Relaxed structures: InGa3Al2As2Sb4

A uniaxial stress strained InGa3Al2As2Sb4 along [010]. Positive strain is tensile. Indices refer to the conventional cell of the ordered crystal (P1). The atoms and the rest of the lattice relaxed, so that the only stress is the imposed one.

InGa3Al2As2Sb4 (P1), relaxed in HSE06 (VASP):
12
Lattice="1.233 -5.4807 -4.8601 3.7212 -5.481 3.3635 -3.6994 -5.4781 3.3642" pbc="T T T"
As 2.521 -6.895 -2.908
Al 1.327 -9.021 -2.64
Sb -1.185 -8.594 -1.891
Sb 2.379 -10.5 -0.725
Ga 1.113 -12.788 -0.329
Sb 0.03 -5.007 -0.004
In 0.049 -0.12 -0.016
Ga -1.328 -7.284 0.399
Al 2.534 -9.032 1.474
Sb -0.017 -8.677 2.258
Ga -1.166 -11.076 2.603
As 0.022 -12.385 4.388

InGa3Al2As2Sb4 (P1), -1% uniaxial strain along [010], relaxed in HSE06 (VASP):
12
Lattice="1.2336 -5.4882 -4.8638 3.6837 -5.4959 3.3646 -3.6624 -5.486 3.377" pbc="T T T"
As 2.503 -6.906 -2.909
Al 1.33 -9.038 -2.642
Sb -1.165 -8.605 -1.882
Sb 2.363 -10.518 -0.721
Ga 1.118 -12.811 -0.325
Sb 0.031 -5.015 0
In 0.053 -0.122 -0.02
Ga -1.305 -7.297 0.406
Al 2.518 -9.051 1.475
Sb -0.015 -8.693 2.269
Ga -1.146 -11.096 2.612
As 0.023 -12.408 4.4

InGa3Al2As2Sb4 (P1), -1% uniaxial strain along [010], relaxed in PBEsol (VASP):
12
Lattice="1.229 -5.4742 -4.8547 3.6705 -5.4826 3.3592 -3.653 -5.4746 3.3725" pbc="T T T"
Al 1.328 -9.016 -2.638
Sb -1.166 -8.583 -1.876
Sb 2.349 -10.501 -0.717
Ga 1.108 -12.785 -0.322
Sb 0.033 -5.011 0
In 0.052 -0.122 -0.021
Ga -1.302 -7.282 0.407
As -1.157 -12.355 0.472
Al 2.51 -9.028 1.474
Sb -0.024 -8.672 2.269
Ga -1.144 -11.068 2.608
As 0.022 -12.372 4.39

InGa3Al2As2Sb4 (P1), -1% uniaxial strain along [010], relaxed in r2SCAN (VASP):
12
Lattice="1.2328 -5.4889 -4.8685 3.6818 -5.497 3.3684 -3.6623 -5.4881 3.3811" pbc="T T T"
As 2.504 -6.907 -2.907
Al 1.332 -9.038 -2.643
Sb -1.167 -8.605 -1.884
Sb 2.357 -10.523 -0.719
Ga 1.113 -12.815 -0.324
Sb 0.032 -5.018 0.002
In 0.054 -0.125 -0.02
Ga -1.306 -7.3 0.404
Al 2.519 -9.051 1.476
Sb -0.02 -8.694 2.273
Ga -1.147 -11.098 2.615
As 0.022 -12.411 4.4

InGa3Al2As2Sb4 (P1), +1% uniaxial strain along [010], relaxed in HSE06 (VASP):
12
Lattice="1.2322 -5.468 -4.8514 3.7584 -5.4613 3.3597 -3.7361 -5.4654 3.3483" pbc="T T T"
Al 1.323 -8.995 -2.636
Sb -1.206 -8.574 -1.898
Ga 2.55 -5.58 -0.757
Sb 2.395 -10.473 -0.727
Ga 1.108 -12.754 -0.332
Sb 0.029 -4.996 -0.009
In 0.045 -0.117 -0.012
As -1.197 -12.344 0.445
Ga -1.351 -7.264 0.393
Al 2.55 -9.004 1.472
Sb -0.019 -8.654 2.245
As 0.021 -12.352 4.371

InGa3Al2As2Sb4 (P1), +1% uniaxial strain along [010], relaxed in PBEsol (VASP):
12
Lattice="1.2247 -5.4463 -4.8357 3.745 -5.4394 3.3508 -3.7265 -5.4471 3.3378" pbc="T T T"
Al 1.316 -8.96 -2.628
Sb -1.21 -8.541 -1.891
Sb 2.38 -10.441 -0.721
Ga 1.094 -12.71 -0.33
Sb 0.032 -4.984 -0.009
In 0.044 -0.118 -0.012
As -1.196 -12.29 0.448
Ga -1.351 -7.237 0.391
Al 2.54 -8.967 1.471
Sb -0.029 -8.62 2.24
Ga -1.185 -11.002 2.585
As 0.021 -12.3 4.354

InGa3Al2As2Sb4 (P1), +1% uniaxial strain along [010], relaxed in r2SCAN (VASP):
12
Lattice="1.2294 -5.4624 -4.8506 3.7564 -5.4558 3.3608 -3.736 -5.4621 3.3481" pbc="T T T"
Al 1.323 -8.984 -2.635
Sb -1.209 -8.564 -1.897
Sb 2.388 -10.466 -0.724
Ga 1.101 -12.745 -0.329
Sb 0.029 -4.993 -0.008
In 0.046 -0.12 -0.013
Ga -1.356 -7.258 0.393
As -1.196 -12.333 0.45
Al 2.549 -8.993 1.473
Sb -0.025 -8.645 2.247
Ga -1.188 -11.036 2.591
As 0.019 -12.342 4.367

InGa3Al2As2Sb4 (P1), +2% uniaxial strain along [010], relaxed in HSE06 (VASP):
12
Lattice="1.2309 -5.448 -4.8361 3.7957 -5.4344 3.3521 -3.7729 -5.4462 3.328" pbc="T T T"
Al 1.318 -8.958 -2.627
Sb -1.226 -8.544 -1.902
Ga 2.567 -5.555 -0.751
Sb 2.411 -10.433 -0.728
Ga 1.101 -12.703 -0.334
Sb 0.029 -4.977 -0.013
In 0.04 -0.115 -0.008
As -1.216 -12.298 0.433
Ga -1.375 -7.235 0.387
Al 2.566 -8.965 1.47
Sb -0.021 -8.619 2.229
As 0.02 -12.303 4.349

InGa3Al2As2Sb4 (P1), +2% uniaxial strain along [010], relaxed in PBEsol (VASP):
12
Lattice="1.2237 -5.4326 -4.8249 3.7823 -5.4202 3.3477 -3.7632 -5.4353 3.3223" pbc="T T T"
Al 1.312 -8.934 -2.62
Sb -1.232 -8.522 -1.897
Sb 2.396 -10.414 -0.721
Ga 1.088 -12.675 -0.33
Sb 0.031 -4.973 -0.013
In 0.039 -0.117 -0.008
As -1.215 -12.261 0.44
Ga -1.374 -7.217 0.386
Al 2.556 -8.939 1.472
Sb -0.031 -8.597 2.227
Ga -1.204 -10.973 2.576
As 0.02 -12.269 4.339

InGa3Al2As2Sb4 (P1), +2% uniaxial strain along [010], relaxed in r2SCAN (VASP):
12
Lattice="1.2292 -5.4496 -4.8409 3.7938 -5.4374 3.3577 -3.7728 -5.4507 3.3331" pbc="T T T"
Al 1.319 -8.96 -2.629
Sb -1.229 -8.546 -1.902
Sb 2.404 -10.441 -0.725
Ga 1.096 -12.712 -0.33
Sb 0.029 -4.982 -0.012
In 0.041 -0.117 -0.009
As -1.215 -12.305 0.441
Ga -1.377 -7.239 0.388
Al 2.566 -8.967 1.472
Sb -0.027 -8.623 2.235
Ga -1.205 -11.008 2.582
As 0.019 -12.311 4.352

InGa3Al2As2Sb4 (P1), +2% uniaxial strain along [010], other dimensions held, relaxed in HSE06 (VASP):
12
Lattice="1.2575 -5.4806 -4.86 3.7954 -5.4809 3.3634 -3.7733 -5.4779 3.3641" pbc="T T T"
Al 1.344 -9.017 -2.636
Sb -1.205 -8.595 -1.897
Ga 2.581 -5.596 -0.758
Sb 2.433 -10.503 -0.729
Ga 1.129 -12.786 -0.326
Sb 0.038 -5.009 -0.007
In 0.04 -0.115 -0.01
Ga -1.36 -7.281 0.401
As -1.195 -12.377 0.452
Al 2.58 -9.031 1.478
Sb -0.011 -8.678 2.253
As 0.03 -12.389 4.387

InGa3Al2As2Sb4 (P1), +2% uniaxial strain along [010], other dimensions held, relaxed in PBEsol (VASP):
12
Lattice="1.251 -5.4602 -4.8455 3.7819 -5.4602 3.3546 -3.7635 -5.4602 3.3545" pbc="T T T"
Al 1.338 -8.983 -2.629
Sb -1.209 -8.562 -1.891
Sb 2.42 -10.473 -0.724
Ga 1.116 -12.743 -0.324
Sb 0.04 -4.999 -0.008
In 0.04 -0.116 -0.01
Ga -1.36 -7.255 0.4
As -1.192 -12.326 0.455
Al 2.569 -8.995 1.477
Sb -0.021 -8.646 2.247
Ga -1.191 -11.033 2.6
As 0.03 -12.34 4.37

InGa3Al2As2Sb4 (P1), +2% uniaxial strain along [010], other dimensions held, relaxed in r2SCAN (VASP):
12
Lattice="1.2551 -5.4757 -4.8599 3.7934 -5.4757 3.3644 -3.7731 -5.4746 3.364" pbc="T T T"
Al 1.344 -9.006 -2.636
Sb -1.208 -8.585 -1.897
Sb 2.426 -10.497 -0.727
Ga 1.122 -12.777 -0.323
Sb 0.038 -5.007 -0.007
In 0.041 -0.117 -0.011
Ga -1.363 -7.276 0.401
As -1.194 -12.367 0.456
Al 2.579 -9.02 1.478
Sb -0.017 -8.67 2.255
Ga -1.192 -11.066 2.606
As 0.028 -12.38 4.382
